Relaxed structures: Zn3InAlO6

Hydrostatic pressure was applied to Zn3InAlO6. The atoms and the lattice relaxed at each pressure.

Zn3InAlO6 (R3m), at 3 GPa, relaxed in PBEsol (VASP):
{"group": "R3m", "cell": {"a": 3.276, "c": 41.442}, "sites": [["Al", "3a", 0, 0, 0.0016], ["In", "3a", 0, 0, 0.8653], ["O", "3a", 0, 0, 0.0817], ["O", "3a", 0, 0, 0.1909], ["O", "3a", 0, 0, 0.3132], ["O", "3a", 0, 0, 0.6876], ["O", "3a", 0, 0, 0.8099], ["O", "3a", 0, 0, 0.9172], ["Zn", "3a", 0, 0, 0.1299], ["Zn", "3a", 0, 0, 0.2669], ["Zn", "3a", 0, 0, 0.7358]]}

Zn3InAlO6 (R3m), at 6 GPa, relaxed in PBEsol (VASP):
{"group": "R3m", "cell": {"a": 3.253, "c": 41.25}, "sites": [["Al", "3a", 0, 0, 0.998], ["In", "3a", 0, 0, 0.1344], ["O", "3a", 0, 0, 0.0827], ["O", "3a", 0, 0, 0.1904], ["O", "3a", 0, 0, 0.3123], ["O", "3a", 0, 0, 0.6866], ["O", "3a", 0, 0, 0.8104], ["O", "3a", 0, 0, 0.9184], ["Zn", "3a", 0, 0, 0.264], ["Zn", "3a", 0, 0, 0.7327], ["Zn", "3a", 0, 0, 0.8701]]}

Zn3InAlO6 (R3m), at 9 GPa, relaxed in PBEsol (VASP):
{"group": "R3m", "cell": {"a": 3.227, "c": 41.16}, "sites": [["Al", "3a", 0, 0, 0.9977], ["In", "3a", 0, 0, 0.1339], ["O", "3a", 0, 0, 0.0825], ["O", "3a", 0, 0, 0.1908], ["O", "3a", 0, 0, 0.3121], ["O", "3a", 0, 0, 0.6864], ["O", "3a", 0, 0, 0.8117], ["O", "3a", 0, 0, 0.9186], ["Zn", "3a", 0, 0, 0.2639], ["Zn", "3a", 0, 0, 0.7323], ["Zn", "3a", 0, 0, 0.8703]]}
